Relaxed structures: LaVO4

In LaVO4, a fraction x of the La atoms was replaced by Y. Every composition used one cell of 12 atoms with 2 of these sites, and the atoms and the lattice relaxed.

LaVO4 (I41/amd), relaxed in LDA+U (VASP):
{"group": "I4_1/amd", "origin": 2, "cell": {"a": 7.365, "c": 6.48}, "sites": [["La", "4b", 0, 0.25, 0.375], ["O", "16h", 0, 0.0711, 0.7052], ["V", "4a", 0, 0.25, 0.875]]}

LaVO4 (I41/amd), relaxed in TM (VASP):
{"group": "I4_1/amd", "origin": 2, "cell": {"a": 7.461, "c": 6.548}, "sites": [["La", "4b", 0, 0.25, 0.375], ["O", "16h", 0, 0.0716, 0.7075], ["V", "4a", 0, 0.25, 0.875]]}

LaVO4 (I41/amd), relaxed in SOGGA11-X (VASP):
{"group": "I4_1/amd", "origin": 2, "cell": {"a": 7.47, "c": 6.579}, "sites": [["La", "4b", 0, 0.25, 0.375], ["O", "16h", 0, 0.0741, 0.7106], ["V", "4a", 0, 0.25, 0.875]]}

LaVO4 (I41/amd), relaxed in AM05 (SIESTA):
{"group": "I4_1/amd", "origin": 2, "cell": {"a": 7.487, "c": 6.518}, "sites": [["La", "4b", 0, 0.25, 0.375], ["O", "16h", 0, 0.0734, 0.7069], ["V", "4a", 0, 0.25, 0.875]]}

LaYV2O8 (I-4m2), relaxed in LDA+U (VASP):
{"group": "I-4m2", "cell": {"a": 7.211, "c": 6.351}, "sites": [["La", "2a", 0, 0, 0], ["O", "8i", 0, 0.187, 0.3325], ["O", "8i", 0, 0.3226, 0.929], ["V", "2b", 0, 0, 0.5], ["V", "2d", 0, 0.5, 0.75], ["Y", "2c", 0, 0.5, 0.25]]}

LaYV2O8 (I-4m2), relaxed in TM (VASP):
{"group": "I-4m2", "cell": {"a": 7.299, "c": 6.423}, "sites": [["La", "2a", 0, 0, 0], ["O", "8i", 0, 0.1864, 0.3344], ["O", "8i", 0, 0.3227, 0.9264], ["V", "2b", 0, 0, 0.5], ["V", "2d", 0, 0.5, 0.75], ["Y", "2c", 0, 0.5, 0.25]]}

LaYV2O8 (I-4m2), relaxed in r2SCAN+D3(BJ) (our DFT code):
{"group": "I-4m2", "cell": {"a": 7.278, "c": 6.401}, "sites": [["La", "2a", 0, 0, 0], ["O", "8i", 0, 0.1854, 0.3355], ["O", "8i", 0, 0.3238, 0.9254], ["V", "2b", 0, 0, 0.5], ["V", "2d", 0, 0.5, 0.75], ["Y", "2c", 0, 0.5, 0.25]]}

LaYV2O8 (I-4m2), relaxed in HSE06 (our DFT code):
{"group": "I-4m2", "cell": {"a": 7.301, "c": 6.385}, "sites": [["La", "2a", 0, 0, 0], ["O", "8i", 0, 0.1833, 0.3357], ["O", "8i", 0, 0.3251, 0.9246], ["V", "2b", 0, 0, 0.5], ["V", "2d", 0, 0.5, 0.75], ["Y", "2c", 0, 0.5, 0.25]]}

LaYV2O8 (I-4m2), relaxed in SOGGA11-X (VASP):
{"group": "I-4m2", "cell": {"a": 7.303, "c": 6.441}, "sites": [["La", "2a", 0, 0, 0], ["O", "8i", 0, 0.1837, 0.3369], ["O", "8i", 0, 0.3251, 0.9236], ["V", "2b", 0, 0, 0.5], ["V", "2d", 0, 0.5, 0.75], ["Y", "2c", 0, 0.5, 0.25]]}

LaYV2O8 (I-4m2), relaxed in AM05 (SIESTA):
{"group": "I-4m2", "cell": {"a": 7.314, "c": 6.389}, "sites": [["La", "2a", 0, 0, 0], ["O", "8i", 0, 0.185, 0.3342], ["O", "8i", 0, 0.3243, 0.9273], ["V", "2b", 0, 0, 0.5], ["V", "2d", 0, 0.5, 0.75], ["Y", "2c", 0, 0.5, 0.25]]}

YVO4 (I41/amd), relaxed in SOGGA11-X (VASP):
{"group": "I4_1/amd", "origin": 2, "cell": {"a": 7.123, "c": 6.31}, "sites": [["O", "16h", 0, 0.0669, 0.7028], ["V", "4a", 0, 0.25, 0.875], ["Y", "4b", 0, 0.25, 0.375]]}
